Relaxed structures from a DFT study of interstitial Si in InSb (F-43m)

They can include metastable forms and reference structures, such as a clean host or a free molecule. Learned potentials proposed many of the starting structures, and made any amorphous part.

A periodic cell (In64Sb64Si), relaxed in r2SCAN+rVV10:
129
Lattice="-13.0415 0 13.0415 0 13.0415 13.0415 -13.0415 13.0415 0" pbc="T T T"
In -6.503 6.521 0.029
In -9.794 9.81 0.029
In -3.297 6.506 3.239
In -6.556 9.76 3.225
In -9.807 13.015 3.233
Sb -4.926 4.867 4.863
Sb -8.174 8.137 4.873
Sb -11.444 11.385 4.859
Sb -14.675 14.677 4.878
In -6.495 0.032 6.518
In -3.293 3.245 6.5
In -6.544 6.503 6.5
In -0.021 6.514 6.51
In -16.274 9.812 6.512
In -9.808 9.77 6.496
In -3.29 9.777 6.504
In -13.066 13.017 6.497
In -6.537 13.026 6.498
In -9.797 16.292 6.504
Sb -8.172 4.876 8.134
Sb -11.432 8.139 8.13
Sb -4.911 8.136 8.133
Sb -8.172 11.4 8.129
Sb -11.426 14.645 8.117
Sb -14.71 17.929 8.123
Sb -14.7 11.443 8.17
Sb -17.91 14.654 8.172
In -13.174 16.18 9.709
In -9.789 0.029 9.812
In -6.553 3.228 9.754
In -16.275 6.521 9.806
In -9.806 6.504 9.761
In -3.289 6.507 9.773
In -13.079 9.761 9.75
In -6.544 9.766 9.76
In -0.011 9.817 9.821
In -9.803 13.026 9.765
In -3.279 13.032 9.773
In -6.485 16.304 9.817
In -16.486 12.869 9.875
In -9.921 19.43 10.052
Sb -18.289 11.065 11.056
Sb -11.442 4.869 11.38
Sb -8.172 8.136 11.392
Sb -14.7 8.181 11.435
Sb -11.439 11.396 11.384
Sb -4.914 11.398 11.393
Sb -14.78 14.573 11.371
Sb -21.174 14.651 11.436
Sb -8.169 14.665 11.39
Sb -17.959 17.908 11.386
Sb -14.693 21.181 11.396
Sb -11.61 17.749 11.463
In -16.485 9.888 12.862
In -19.468 12.87 12.861
In -9.804 3.244 13.01
In -13.067 6.506 13.011
In -6.532 6.507 13.014
In -9.8 9.777 13.015
In -3.279 9.776 13.027
In -13.087 13.021 13.009
In -6.535 13.034 13.027
In -0.022 13.049 13.048
In -16.335 16.266 13.008
In -9.801 16.27 13.042
In -3.26 16.287 13.048
In -13.087 19.556 13.046
Sb -11.422 8.128 14.636
Sb -17.913 8.181 14.644
Sb -21.174 11.441 14.641
Sb -14.776 11.382 14.568
Sb -17.971 14.576 14.566
Sb -11.448 14.649 14.641
Sb -21.222 17.927 14.634
Sb -14.705 17.9 14.639
Sb -8.177 17.924 14.648
Sb -11.427 21.175 14.649
Sb -14.677 4.884 14.671
Sb -8.165 11.396 14.657
Sb -24.468 14.676 14.669
Sb -4.909 14.662 14.66
Sb -17.951 21.18 14.653
Sb -14.689 24.441 14.658
In -13.169 9.717 16.177
In -19.636 16.182 16.172
In -13.036 3.273 16.308
In -9.791 6.515 16.283
In -6.481 9.819 16.293
In -16.335 13.021 16.258
In -9.796 13.05 16.261
In -3.257 13.05 16.285
In -13.068 16.287 16.278
In -6.562 16.282 16.28
In -9.806 19.547 16.288
In -16.301 19.553 16.257
In -13.071 22.789 16.277
Sb -11.602 11.471 17.746
Sb -17.881 17.748 17.74
Sb -14.71 8.127 17.922
Sb -17.96 11.395 17.903
Sb -21.227 14.643 17.916
Sb -14.704 14.648 17.898
Sb -8.173 14.651 17.923
Sb -24.448 17.947 17.936
Sb -11.438 17.912 17.908
Sb -21.202 21.187 17.928
Sb -14.699 21.174 17.918
Sb -17.915 24.475 17.936
In -9.912 10.062 19.43
In -19.287 19.436 19.427
In -16.302 16.27 19.549
In -9.803 16.292 19.544
In -13.059 19.548 19.541
In -13.086 13.051 19.554
Si -22.025 20.362 20.359
Sb -17.862 21.152 21.144
Sb -14.69 11.396 21.182
Sb -17.954 14.663 21.177
Sb -11.423 14.652 21.174
Sb -21.205 17.932 21.178
Sb -14.696 17.925 21.172
Sb -24.458 21.187 21.18
Sb -21.238 24.526 21.15
In -20.451 21.937 21.938
In -13.067 16.281 22.788
Sb -14.689 14.662 24.44
Sb -17.916 17.944 24.473
Sb -21.251 21.146 24.523
Sb -24.455 24.473 24.473

A periodic cell (In27Sb27Si, charge +2), relaxed in r2SCAN+rVV10:
55
Lattice="9.7811 0 -9.7811 0 9.7811 -9.7811 9.7811 9.7811 0" pbc="T T T"
In 13.008 13.048 -19.519
In 16.256 16.285 -19.526
Sb 11.388 11.392 -17.89
Sb 14.63 14.671 -17.893
Sb 17.904 17.91 -17.902
In 6.492 9.77 -16.245
In 13.049 9.841 -16.182
In 9.736 13.03 -16.238
In 19.488 16.279 -16.209
Sb 11.391 8.141 -14.628
Sb 8.116 11.393 -14.629
Sb 14.729 11.416 -14.638
Sb 17.919 14.596 -14.638
Sb 11.39 14.666 -14.638
Sb 14.647 17.895 -14.642
In 6.571 6.532 -13.066
In 12.968 12.963 -13.073
In 13.016 6.51 -12.98
In 3.312 9.795 -13.001
In 9.736 9.78 -12.995
In 6.512 13.04 -13.008
In 9.753 16.264 -12.973
Sb 14.866 14.424 -11.572
Sb 11.38 4.889 -11.363
Sb 8.132 8.127 -11.366
Sb 14.648 8.146 -11.373
Sb 11.395 11.385 -11.374
Sb 17.927 11.405 -11.441
Sb 4.868 11.451 -11.37
Sb 8.109 14.665 -11.362
Sb 11.477 17.87 -11.318
In 13.298 16.002 -9.984
In 6.499 9.807 -9.8
In 19.482 9.819 -9.767
In 9.75 13.033 -9.781
In 6.588 3.169 -9.679
In 9.767 6.518 -9.734
In 13.023 9.764 -9.745
Si 1.88 7.874 -8.382
Sb 4.82 8.104 -8.178
Sb 8.138 4.892 -8.109
Sb 11.392 8.146 -8.12
Sb 8.144 11.387 -8.122
Sb 14.651 11.381 -8.116
Sb 11.433 14.688 -8.141
In 3.294 3.247 -6.453
In 6.484 6.487 -6.463
In 13.003 6.515 -6.492
In 9.77 9.765 -6.489
In 6.51 13.043 -6.549
Sb 8.149 8.133 -4.86
Sb 11.41 11.377 -4.864
Sb 4.869 4.891 -4.82
In 0.045 3.248 -3.236
In 6.512 9.723 -3.227

A periodic cell (In27Sb27Si, charge +2), relaxed in r2SCAN+rVV10:
55
Lattice="9.7811 0 -9.7811 0 9.7811 -9.7811 9.7811 9.7811 0" pbc="T T T"
In 13.023 13.011 -19.539
Sb 17.946 17.86 -18.012
Sb 11.425 11.366 -17.91
Sb 14.67 14.637 -17.926
In 16.412 19.484 -16.365
In 9.746 6.553 -16.253
In 9.812 13.014 -16.298
Sb 11.438 8.124 -14.668
Sb 8.174 11.367 -14.671
Sb 14.674 11.402 -14.669
Sb 11.426 14.643 -14.665
Sb 17.924 14.648 -14.678
Sb 14.655 17.941 -14.672
In 9.786 3.3 -12.993
In 6.55 6.509 -13.011
In 9.818 9.739 -13.024
In 6.546 12.989 -13.016
In 13.047 13.018 -13.037
In 12.91 19.369 -12.872
Sb 11.431 4.883 -11.376
Sb 8.174 8.134 -11.403
Sb 14.671 8.153 -11.423
Sb 4.846 11.346 -11.422
Sb 11.427 11.395 -11.406
Sb 17.915 11.401 -11.43
Sb 14.669 14.649 -11.416
Sb 8.112 14.658 -11.426
Sb 11.259 17.792 -11.326
In 9.756 0.037 -9.766
In 6.558 3.288 -9.775
In 3.307 6.514 -9.785
In 9.78 6.499 -9.775
In 6.533 9.731 -9.777
In 13.042 9.76 -9.761
In 9.724 12.972 -9.838
Sb 11.252 14.767 -8.278
Sb 11.419 8.116 -8.165
Sb 8.19 4.863 -8.133
Sb 4.892 8.125 -8.134
Sb 8.14 11.391 -8.149
Sb 14.664 11.419 -8.099
In 12.878 13.224 -6.685
In 9.8 9.742 -6.557
In 6.541 6.479 -6.541
In 13.028 6.495 -6.534
In 3.282 9.759 -6.502
In 6.518 13.017 -6.519
Si 4.58 1.52 -5.021
Sb 4.871 4.821 -4.905
Sb 8.139 8.145 -4.907
Sb 11.453 11.383 -4.871
In 9.724 6.455 -3.33
In 6.518 9.768 -3.275
In 3.26 6.49 -3.24
In 6.458 6.483 -0.025

A periodic cell (In27Sb27Si, charge +2), relaxed in r2SCAN+rVV10:
55
Lattice="9.7811 0 -9.7811 0 9.7811 -9.7811 9.7811 9.7811 0" pbc="T T T"
In 13.035 13.03 -19.555
Sb 11.406 11.408 -17.941
Sb 14.69 14.672 -17.9
Sb 17.945 17.934 -17.949
In 13.026 9.787 -16.316
In 9.8 13.031 -16.31
In 19.559 16.318 -16.318
In 16.322 19.536 -16.321
Sb 11.421 8.139 -14.675
Sb 8.137 11.42 -14.686
Sb 14.671 11.446 -14.668
Sb 11.466 14.67 -14.654
Sb 17.878 14.671 -14.687
Sb 14.67 17.868 -14.675
Si 14.653 14.646 -14.65
In 9.782 9.786 -13.109
In 16.32 9.784 -13.024
In 19.549 13.033 -13.036
In 13.027 19.542 -13.032
In 6.639 6.624 -12.922
In 12.921 12.907 -12.92
Sb 14.647 14.668 -11.459
Sb 11.416 4.886 -11.421
Sb 14.673 8.139 -11.426
Sb 4.881 11.418 -11.43
Sb 17.938 11.411 -11.407
Sb 8.136 14.672 -11.443
Sb 11.402 17.938 -11.406
Sb 8.227 8.24 -11.333
Sb 11.318 11.323 -11.312
In 3.24 6.541 -9.778
In 9.786 6.463 -9.779
In 6.457 9.79 -9.777
In 13.113 9.783 -9.775
In 16.311 13.032 -9.795
In 9.778 13.115 -9.776
Sb 11.337 8.238 -8.223
Sb 8.235 11.336 -8.23
Sb 8.146 4.885 -8.146
Sb 4.89 8.141 -8.138
Sb 14.684 11.422 -8.134
Sb 11.431 14.674 -8.127
In 12.935 6.614 -6.646
In 6.626 12.931 -6.632
In 3.275 3.26 -6.508
In 6.521 6.51 -6.519
In 9.784 9.788 -6.454
Sb 4.892 4.897 -4.891
Sb 8.138 8.142 -4.892
Sb 11.426 11.425 -4.882
In 6.51 3.256 -3.274
In 3.262 6.512 -3.263
In 9.784 6.542 -3.248
In 0.003 0.004 -0.004
In 6.547 6.536 -0.011

A periodic cell (In27Sb27Si, charge +1, atomic moments summing to 0.4 μB), relaxed in r2SCAN+rVV10:
55
Lattice="9.7811 0 -9.7811 0 9.7811 -9.7811 9.7811 9.7811 0" pbc="T T T"
Sb 11.445 11.329 -18.07
Sb 14.613 14.662 -17.993
Sb 17.883 17.957 -17.981
In 16.257 13.065 -16.364
In 19.515 16.348 -16.353
In 10.022 12.733 -16.083
Sb 11.415 8.202 -14.656
Sb 14.558 11.398 -14.707
Sb 11.418 14.736 -14.673
Sb 17.908 14.674 -14.717
Sb 14.633 17.911 -14.704
Sb 8.04 11.334 -14.648
Si 11.806 10.908 -14.309
In 16.233 9.785 -13.068
In 16.292 16.311 -13.099
In 13.062 6.54 -13.028
In 13.135 13.282 -12.957
In 9.521 9.661 -12.913
Sb 11.375 4.901 -11.468
Sb 4.857 11.368 -11.46
Sb 11.389 11.412 -11.524
Sb 17.885 11.428 -11.471
Sb 8.095 14.663 -11.473
Sb 11.385 17.909 -11.459
Sb 14.681 8.144 -11.401
Sb 8.072 7.99 -11.262
Sb 14.8 14.734 -11.298
In 6.504 9.809 -9.794
In 13.018 9.792 -9.849
In 9.727 13.068 -9.829
In 6.515 16.269 -9.792
In 12.996 16.308 -9.805
In 6.625 3.262 -9.693
In 9.795 6.393 -9.676
Sb 5.047 7.979 -8.226
Sb 11.381 8.184 -8.2
Sb 8.136 11.428 -8.17
Sb 14.63 11.433 -8.208
Sb 11.374 14.681 -8.181
Sb 8.346 4.684 -7.964
In 3.372 9.64 -6.795
In 13.016 6.545 -6.594
In 16.216 9.767 -6.577
In 13.004 13.042 -6.562
In 6.635 6.381 -6.504
In 9.758 9.79 -6.547
Sb 4.837 4.895 -4.929
Sb 8.106 8.184 -4.925
Sb 11.387 11.413 -4.924
In 6.436 3.258 -3.291
In 9.712 6.543 -3.292
In 13 9.76 -3.308
In 9.754 13.043 -3.306
In 3.244 3.26 -0.102
In 9.722 9.759 -0.095

A periodic cell (In27Sb27Si, charge +2), relaxed in HSE06:
55
Lattice="9.7811 0 -9.7811 0 9.7811 -9.7811 9.7811 9.7811 0" pbc="T T T"
Sb 14.696 14.648 -17.956
Sb 11.447 11.402 -17.925
Sb 17.929 17.885 -17.933
In 13.039 9.765 -16.276
Sb 11.423 8.14 -14.661
Sb 14.696 11.402 -14.693
Sb 17.955 14.65 -14.696
Sb 11.429 14.677 -14.656
Sb 14.659 17.903 -14.663
Sb 8.154 11.399 -14.634
In 9.793 3.273 -13.036
In 6.637 6.521 -13.039
In 9.809 9.766 -13.044
In 16.278 9.76 -13.038
In 13.046 12.943 -13.039
Si 13.047 16.368 -13.026
Sb 17.921 11.405 -11.453
Sb 11.413 4.892 -11.414
Sb 14.66 8.137 -11.424
Sb 8.176 8.182 -11.387
Sb 4.917 11.436 -11.384
Sb 11.391 11.405 -11.389
Sb 8.133 14.648 -11.392
Sb 14.658 14.682 -11.431
Sb 11.414 17.907 -11.423
In 13.033 3.271 -9.79
In 9.793 6.51 -9.792
In 6.532 9.791 -9.771
In 13.045 9.761 -9.807
In 9.777 13.042 -9.772
In 9.7 0.061 -9.709
In 6.563 3.198 -9.737
In 3.265 6.519 -9.67
Sb 8.15 4.916 -8.15
Sb 11.393 8.175 -8.172
Sb 14.631 11.402 -8.159
Sb 4.914 8.18 -8.128
Sb 8.154 11.419 -8.149
Sb 11.39 14.651 -8.129
In 6.587 0.055 -6.594
In 9.739 3.202 -6.558
In 13.041 6.511 -6.628
In 3.269 3.274 -6.508
In 0.022 6.522 -6.5
In 6.512 6.513 -6.507
In 9.779 9.788 -6.53
In 6.53 13.04 -6.527
Sb 4.891 4.892 -4.888
Sb 8.131 8.181 -4.914
Sb 11.385 11.437 -4.918
In 3.261 0.119 -3.26
In 6.512 3.271 -3.266
In 3.26 6.505 -3.261
In 9.674 6.515 -3.267
In 6.503 6.518 -0.025

A periodic cell (In27Sb27Si, charge +1, net moment 1 μB), relaxed in HSE06:
55
Lattice="9.7811 0 -9.7811 0 9.7811 -9.7811 9.7811 9.7811 0" pbc="T T T"
Sb 14.68 14.641 -17.968
Sb 11.418 11.404 -17.916
Sb 17.923 17.875 -17.942
In 9.829 13.053 -16.249
Sb 11.417 8.147 -14.666
Sb 8.165 11.404 -14.661
Sb 14.683 11.398 -14.688
Sb 17.95 14.649 -14.687
Sb 14.678 17.927 -14.683
Sb 11.485 14.751 -14.606
In 6.622 6.53 -13.037
In 9.786 9.768 -13.04
In 13.053 12.965 -13.034
Si 13.101 16.5 -12.985
Sb 11.409 4.883 -11.413
Sb 14.659 8.142 -11.426
Sb 8.177 8.163 -11.38
Sb 4.915 11.418 -11.386
Sb 11.398 11.399 -11.403
Sb 17.915 11.396 -11.443
Sb 8.123 14.642 -11.409
Sb 14.647 14.715 -11.433
Sb 11.402 17.927 -11.405
In 9.766 6.479 -9.77
In 6.536 9.78 -9.765
In 13.03 9.759 -9.798
In 9.778 13.043 -9.784
In 16.306 13.003 -9.78
In 9.692 0.064 -9.703
In 3.259 6.528 -9.676
Sb 11.38 8.155 -8.179
Sb 14.642 11.396 -8.169
Sb 8.158 4.844 -8.143
Sb 4.92 8.162 -8.125
Sb 8.154 11.422 -8.15
Sb 11.393 14.648 -8.127
In 6.603 0.065 -6.61
In 13.05 6.525 -6.626
In 3.267 3.255 -6.514
In 0.018 6.513 -6.498
In 6.531 6.478 -6.537
In 3.259 9.768 -6.516
In 9.769 9.774 -6.534
In 6.518 13.043 -6.527
Sb 4.888 4.883 -4.894
Sb 8.124 8.154 -4.924
Sb 11.383 11.422 -4.917
In 3.262 0.103 -3.259
In 6.509 3.245 -3.278
In 0.006 3.258 -3.254
In 3.256 6.506 -3.265
In 9.684 6.525 -3.259
In 6.507 9.758 -3.275
In 3.239 3.243 -0.009
In 6.494 6.501 -0.034

A periodic cell (In27Sb27Si), relaxed in HSE06:
55
Lattice="9.7811 0 -9.7811 0 9.7811 -9.7811 9.7811 9.7811 0" pbc="T T T"
In 9.857 9.835 -19.488
In 13.084 13.111 -19.509
In 16.407 16.39 -19.519
Sb 11.473 11.481 -17.876
Sb 18.019 17.989 -17.857
Sb 14.712 14.721 -17.847
In 13.092 9.839 -16.264
In 6.598 9.855 -16.258
In 9.835 13.103 -16.266
Si 13.937 13.923 -15.405
Sb 18.054 14.651 -14.698
Sb 11.471 8.211 -14.612
Sb 8.218 11.469 -14.618
Sb 14.717 11.48 -14.636
Sb 11.495 14.712 -14.634
Sb 14.693 18.051 -14.644
In 15.508 15.48 -13.818
In 9.868 3.302 -12.98
In 13.094 6.563 -12.995
In 9.595 9.59 -13
In 3.3 9.86 -12.96
In 6.564 13.078 -13
In 16.401 9.835 -12.946
In 9.827 16.388 -12.94
In 12.929 12.94 -12.745
Sb 7.765 7.814 -11.798
Sb 11.45 4.972 -11.351
Sb 14.725 8.2 -11.362
Sb 11.235 11.249 -11.368
Sb 8.194 14.72 -11.371
Sb 4.946 11.471 -11.344
Sb 18.015 11.48 -11.328
Sb 14.625 14.629 -11.281
Sb 11.487 17.986 -11.323
In 9.59 6.631 -9.976
In 6.574 9.601 -9.968
In 13.064 9.831 -9.753
In 9.817 13.06 -9.751
In 6.579 3.295 -9.691
In 3.301 6.566 -9.667
Sb 11.257 8.223 -8.304
Sb 8.198 11.261 -8.32
Sb 8.214 4.967 -8.118
Sb 4.96 8.208 -8.1
Sb 14.7 11.43 -8.108
Sb 11.452 14.671 -8.104
In 12.962 6.866 -6.596
In 6.827 12.96 -6.628
In 3.32 3.29 -6.462
In 0.109 6.57 -6.475
In 6.575 6.563 -6.472
In 9.812 9.837 -6.498
Sb 11.452 11.437 -4.858
Sb 4.943 4.936 -4.844
Sb 8.206 8.201 -4.84

A periodic cell (In27Sb27Si, charge +4), relaxed in HSE06:
55
Lattice="9.7811 0 -9.7811 0 9.7811 -9.7811 9.7811 9.7811 0" pbc="T T T"
Sb 17.999 18.082 -18.087
Sb 11.255 11.319 -18.048
Sb 14.707 14.632 -18
In 9.745 6.614 -16.252
In 12.973 9.785 -16.262
Sb 11.424 14.557 -14.903
Sb 14.87 17.874 -14.946
Sb 14.684 11.426 -14.685
Sb 17.941 14.631 -14.681
Sb 11.394 8.165 -14.623
Sb 8.117 11.422 -14.635
In 6.584 6.566 -13.124
In 3.717 9.575 -13.053
In 12.93 12.969 -13.148
In 9.96 16.027 -13.055
In 12.998 6.557 -12.966
In 9.747 9.782 -13.04
In 9.704 3.323 -12.851
In 16.275 9.875 -12.908
In 6.553 13.021 -12.925
Sb 14.336 14.963 -11.701
Sb 12.277 17.123 -11.564
Sb 8.13 8.156 -11.422
Sb 14.642 8.193 -11.383
Sb 11.366 11.416 -11.434
Sb 8.197 14.681 -11.351
Sb 11.379 4.947 -11.325
Sb 4.924 11.39 -11.306
Sb 17.626 11.715 -11.092
In 12.973 3.24 -9.797
In 12.961 9.792 -9.806
In 9.78 13 -9.768
Si 9.428 0.353 -9.709
In 9.728 6.59 -9.745
In 6.622 9.802 -9.746
In 6.026 3.713 -9.533
In 3.278 6.522 -9.016
Sb 8.061 5.02 -8.084
Sb 11.416 8.15 -8.143
Sb 8.209 11.4 -8.067
Sb 14.46 11.46 -8.091
Sb 5.104 8.265 -7.901
Sb 11.281 14.51 -7.9
In 6.586 0.177 -6.667
In 9.617 3.198 -6.611
In 13.08 6.485 -6.624
In 9.857 9.773 -6.484
In 6.521 13.043 -6.541
In 3.227 3.23 -6.247
In 6.549 6.508 -6.232
Sb 4.871 4.868 -4.69
Sb 8.315 8.204 -4.673
Sb 11.397 11.157 -4.53
In 10.064 9.493 -2.478
In 6.513 6.561 -0.047

A periodic cell (In27Sb27Si, charge -2), relaxed in HSE06:
55
Lattice="9.7811 0 -9.7811 0 9.7811 -9.7811 9.7811 9.7811 0" pbc="T T T"
In 13.168 13.222 -19.488
In 16.418 16.386 -19.335
Sb 11.427 11.567 -17.996
Sb 18.028 18.275 -17.979
Sb 14.728 14.757 -17.77
In 19.463 16.456 -16.387
In 13.035 9.847 -16.315
In 16.308 13.005 -16.218
In 13.138 16.344 -16.08
In 16.194 19.201 -16.105
Sb 11.483 14.41 -14.812
Sb 11.397 8.199 -14.682
Sb 8.049 11.346 -14.687
Sb 17.863 14.829 -14.713
Sb 14.808 11.277 -14.562
Sb 14.384 18.127 -14.287
In 9.752 15.955 -13.263
In 9.759 3.49 -13.131
In 16.161 16.348 -13.054
In 13.072 6.644 -12.997
In 9.754 9.816 -13.024
In 13.12 12.95 -13.014
Sb 12.052 17.333 -12.281
Sb 11.452 4.977 -11.389
Sb 8.115 8.148 -11.41
Sb 11.434 11.375 -11.364
Sb 4.859 11.468 -11.373
Sb 8.085 14.646 -11.369
Sb 14.748 8.157 -11.285
Sb 18.115 11.634 -11.303
Sb 14.719 14.582 -11.348
In 12.966 16.255 -9.869
In 9.806 6.593 -9.751
In 6.495 9.799 -9.777
In 9.774 13.028 -9.779
In 13.084 9.803 -9.679
In 6.496 3.208 -9.649
Sb 4.795 8.155 -8.221
Sb 8.134 4.944 -8.138
Sb 11.477 8.124 -8.054
Sb 8.146 11.403 -8.119
Sb 11.351 14.71 -8.13
Sb 14.727 11.343 -7.973
In 9.649 3.172 -6.553
In 6.448 6.572 -6.562
In 3.256 3.298 -6.512
In 9.808 9.778 -6.488
Sb 4.865 4.948 -4.869
Sb 8.183 8.076 -4.915
Sb 11.355 11.509 -4.865
In 6.485 3.25 -3.275
In 6.798 9.681 -3.024
In 2.393 0.595 -2.407
In 9.24 8.233 -1.246
Si 0.632 0.654 -0.486

A periodic cell (In27Sb27Si, charge -1, net moment 1 μB), relaxed in HSE06:
55
Lattice="9.7811 0 -9.7811 0 9.7811 -9.7811 9.7811 9.7811 0" pbc="T T T"
In 9.866 9.889 -19.481
In 13.132 13.141 -19.483
Sb 11.488 11.522 -17.855
Sb 18.011 18.012 -17.894
Sb 14.797 14.733 -17.847
In 6.603 9.862 -16.264
In 13.097 9.855 -16.248
In 9.856 13.14 -16.215
Si 13.895 13.938 -15.449
Sb 18.064 14.664 -14.712
Sb 11.458 8.215 -14.621
Sb 8.226 11.464 -14.617
Sb 14.707 11.526 -14.64
Sb 11.493 14.729 -14.55
Sb 14.769 18.067 -14.573
In 15.483 15.422 -13.847
In 9.867 3.311 -12.997
In 13.079 6.561 -13.004
In 9.592 9.585 -12.977
In 3.295 9.865 -12.962
In 16.369 9.864 -12.983
In 6.554 13.062 -13.008
In 12.923 12.882 -12.725
Sb 7.769 7.792 -11.786
Sb 14.715 8.215 -11.387
Sb 8.182 14.711 -11.384
Sb 11.461 4.956 -11.344
Sb 11.217 11.226 -11.32
Sb 4.944 11.465 -11.335
Sb 18 11.492 -11.348
Sb 14.607 14.635 -11.28
Sb 11.448 18.01 -11.34
In 9.606 6.624 -9.958
In 6.588 9.597 -9.964
In 9.806 13.063 -9.759
In 6.623 16.395 -9.786
In 6.563 3.302 -9.7
In 3.277 6.587 -9.699
In 13.045 9.792 -9.736
Sb 11.312 8.146 -8.252
Sb 8.24 11.242 -8.337
Sb 8.213 4.951 -8.109
Sb 4.939 8.214 -8.11
Sb 14.691 11.42 -8.117
Sb 11.443 14.684 -8.12
In 6.852 12.906 -6.62
In 3.304 3.287 -6.481
In 0.09 6.59 -6.504
In 6.558 6.56 -6.49
In 13.047 6.848 -6.517
In 9.832 9.8 -6.524
Sb 4.931 4.928 -4.853
Sb 8.18 8.217 -4.859
Sb 11.445 11.427 -4.873
In 9.773 6.614 -3.169

A periodic cell (In27Sb27Si, charge +3, net moment 1 μB), relaxed in HSE06:
55
Lattice="9.7811 0 -9.7811 0 9.7811 -9.7811 9.7811 9.7811 0" pbc="T T T"
Sb 11.237 11.313 -18.069
Sb 17.997 18.093 -18.09
Sb 14.694 14.641 -17.993
In 9.758 6.626 -16.277
In 12.959 9.795 -16.276
In 16.297 13.054 -16.309
Sb 11.446 14.505 -14.875
Sb 14.865 17.845 -14.903
Sb 14.663 11.434 -14.683
Sb 17.932 14.671 -14.686
Sb 11.386 8.181 -14.619
Sb 8.118 11.418 -14.622
In 6.571 6.544 -13.057
In 3.682 9.638 -13.111
In 13.007 13.014 -13.06
In 9.881 16.006 -13.139
In 12.998 6.571 -12.963
In 9.763 9.805 -13.008
In 9.683 3.341 -12.864
In 16.264 9.877 -12.918
In 6.543 13.031 -12.928
Sb 12.222 17.139 -11.78
Sb 14.488 14.857 -11.509
Sb 8.141 8.168 -11.399
Sb 14.628 8.212 -11.366
Sb 11.393 11.432 -11.4
Sb 11.369 4.956 -11.328
Sb 4.917 11.391 -11.313
Sb 8.194 14.678 -11.345
Sb 17.635 11.7 -11.127
Si 9.411 0.35 -9.751
In 12.966 3.242 -9.8
In 16.29 6.569 -9.824
In 9.719 6.576 -9.718
In 6.599 9.796 -9.727
In 12.972 9.807 -9.748
In 9.801 13.022 -9.74
In 6.129 3.573 -9.524
In 3.305 6.506 -9.271
Sb 8.066 4.997 -8.057
Sb 11.399 8.152 -8.115
Sb 8.195 11.417 -8.074
Sb 5.021 8.245 -7.96
Sb 14.48 11.448 -8.018
Sb 11.333 14.581 -7.948
In 6.588 0.125 -6.626
In 9.64 3.18 -6.602
In 13.059 6.478 -6.594
In 9.824 9.781 -6.47
In 6.522 6.541 -6.279
In 3.194 3.259 -6.243
Sb 4.872 4.891 -4.703
Sb 8.265 8.214 -4.685
Sb 11.355 11.221 -4.553
In 10.206 9.391 -2.411

A periodic cell (In27Sb27Si, charge +2), relaxed in DD-RSH-CAM:
55
Lattice="9.7811 0 -9.7811 0 9.7811 -9.7811 9.7811 9.7811 0" pbc="T T T"
Sb 14.696 14.648 -17.956
Sb 11.447 11.402 -17.925
Sb 17.929 17.885 -17.933
In 13.039 9.765 -16.276
Sb 11.423 8.14 -14.661
Sb 14.696 11.402 -14.693
Sb 17.955 14.65 -14.696
Sb 11.429 14.677 -14.656
Sb 14.659 17.903 -14.663
Sb 8.154 11.399 -14.634
In 9.793 3.273 -13.036
In 6.637 6.521 -13.039
In 9.809 9.766 -13.044
In 16.278 9.76 -13.038
In 13.046 12.943 -13.039
Si 13.047 16.368 -13.026
Sb 17.921 11.405 -11.453
Sb 11.413 4.892 -11.414
Sb 14.66 8.137 -11.424
Sb 8.176 8.182 -11.387
Sb 4.917 11.436 -11.384
Sb 11.391 11.405 -11.389
Sb 8.133 14.648 -11.392
Sb 14.658 14.682 -11.431
Sb 11.414 17.907 -11.423
In 13.033 3.271 -9.79
In 9.793 6.51 -9.792
In 6.532 9.791 -9.771
In 13.045 9.761 -9.807
In 9.777 13.042 -9.772
In 9.7 0.061 -9.709
In 6.563 3.198 -9.737
In 3.265 6.519 -9.67
Sb 8.15 4.916 -8.15
Sb 11.393 8.175 -8.172
Sb 14.631 11.402 -8.159
Sb 4.914 8.18 -8.128
Sb 8.154 11.419 -8.149
Sb 11.39 14.651 -8.129
In 6.587 0.055 -6.594
In 9.739 3.202 -6.558
In 13.041 6.511 -6.628
In 3.269 3.274 -6.508
In 0.022 6.522 -6.5
In 6.512 6.513 -6.507
In 9.779 9.788 -6.53
In 6.53 13.04 -6.527
Sb 4.891 4.892 -4.888
Sb 8.131 8.181 -4.914
Sb 11.385 11.437 -4.918
In 3.261 0.119 -3.26
In 6.512 3.271 -3.266
In 3.26 6.505 -3.261
In 9.674 6.515 -3.267
In 6.503 6.518 -0.025

A periodic cell (In27Sb27Si, charge +1, net moment 1 μB), relaxed in DD-RSH-CAM:
55
Lattice="9.7811 0 -9.7811 0 9.7811 -9.7811 9.7811 9.7811 0" pbc="T T T"
Sb 14.682 14.638 -17.973
Sb 11.417 11.407 -17.912
Sb 17.923 17.869 -17.943
In 9.838 13.059 -16.237
Sb 11.418 8.15 -14.664
Sb 8.166 11.406 -14.66
Sb 14.691 11.393 -14.693
Sb 17.951 14.647 -14.686
Sb 14.678 17.928 -14.687
Sb 11.498 14.758 -14.595
In 6.622 6.533 -13.037
In 9.785 9.767 -13.04
In 13.053 12.949 -13.036
Si 13.095 16.496 -12.992
Sb 11.411 4.888 -11.413
Sb 14.659 8.145 -11.426
Sb 8.179 8.166 -11.374
Sb 4.917 11.421 -11.382
Sb 11.394 11.395 -11.396
Sb 17.914 11.397 -11.445
Sb 8.119 14.638 -11.409
Sb 14.635 14.719 -11.443
Sb 11.399 17.927 -11.405
In 9.766 6.476 -9.769
In 6.539 9.784 -9.762
In 13.03 9.755 -9.795
In 9.777 13.043 -9.785
In 16.297 13.006 -9.789
In 9.69 0.063 -9.702
In 3.259 6.53 -9.674
Sb 11.373 8.159 -8.18
Sb 14.639 11.397 -8.171
Sb 8.159 4.838 -8.143
Sb 4.926 8.165 -8.123
Sb 8.155 11.427 -8.148
Sb 11.391 14.645 -8.125
In 6.604 0.064 -6.612
In 13.05 6.523 -6.633
In 3.269 3.255 -6.511
In 0.021 6.512 -6.494
In 6.532 6.474 -6.538
In 3.26 9.767 -6.518
In 9.768 9.777 -6.534
In 6.519 13.045 -6.528
Sb 4.887 4.887 -4.893
Sb 8.122 8.157 -4.931
Sb 11.382 11.424 -4.918
In 3.264 0.101 -3.258
In 6.506 3.244 -3.281
In 0.009 3.259 -3.252
In 3.257 6.508 -3.264
In 9.679 6.524 -3.26
In 6.51 9.755 -3.274
In 3.236 3.241 -0.01
In 6.492 6.498 -0.039
